Relaxed structures: TaNbCN

In TaNbCN, every Ta atom was replaced by Ti, V or Hf. Each began in the structure of TaNbCN, and the atoms and the lattice relaxed within its symmetry.

HfNbCN (P3m1), held on the lattice of TaNbCN, relaxed in PBEsol (VASP):
{"group": "P3m1", "cell": {"a": 3.244, "c": 5.851}, "sites": [["C", "1a", 0, 0, 0.8588], ["Hf", "1c", "2/3", "1/3", 0.0177], ["N", "1c", "2/3", "1/3", 0.3749], ["Nb", "1a", 0, 0, 0.5186]]}
